Relaxed structures: Hf3ZrO8

In Hf3ZrO8, every Zr atom was replaced by Ti or Sn. Each began in the structure of Hf3ZrO8, and the atoms and the lattice relaxed within its symmetry.

Hf3TiO8 (Cmmm), unstable to distortion according to a learned potential, relaxed in r2SCAN (VASP):
{"group": "Cmmm", "cell": {"a": 7.031, "b": 9.962, "c": 3.529}, "sites": [["Hf", "2b", 0, 0.5, 0], ["Hf", "4f", 0.25, 0.25, 0.5], ["O", "4j", 0, 0.1206, 0.5], ["O", "4j", 0, 0.3742, 0.5], ["O", "8p", 0.2443, 0.1235, 0], ["Ti", "2a", 0, 0, 0]]}

Hf3SnO8 (Cmmm), unstable to distortion according to a learned potential, relaxed in r2SCAN (VASP):
{"group": "Cmmm", "cell": {"a": 7.176, "b": 10.093, "c": 3.548}, "sites": [["Hf", "2b", 0, 0.5, 0], ["Hf", "4f", 0.25, 0.25, 0.5], ["O", "4j", 0, 0.1253, 0.5], ["O", "4j", 0, 0.3742, 0.5], ["O", "8p", 0.2496, 0.375, 0], ["Sn", "2a", 0, 0, 0]]}

Hf3TiO8 (Cmmm), held on the lattice of Hf3ZrO8, relaxed in r2SCAN (VASP):
{"group": "Cmmm", "cell": {"a": 7.139, "b": 10.096, "c": 3.57}, "sites": [["Hf", "2b", 0, 0.5, 0], ["Hf", "4f", 0.25, 0.25, 0.5], ["O", "4j", 0, 0.1211, 0.5], ["O", "4j", 0, 0.3741, 0.5], ["O", "8p", 0.245, 0.1236, 0], ["Ti", "2a", 0, 0, 0]]}

Hf3TiO8 (Cmmm), held on the lattice of Hf3ZrO8, relaxed in PBEsol (VASP):
{"group": "Cmmm", "cell": {"a": 7.116, "b": 10.064, "c": 3.558}, "sites": [["Hf", "2b", 0, 0.5, 0], ["Hf", "4f", 0.25, 0.25, 0.5], ["O", "4j", 0, 0.1208, 0.5], ["O", "4j", 0, 0.3741, 0.5], ["O", "8p", 0.2446, 0.1235, 0], ["Ti", "2a", 0, 0, 0]]}
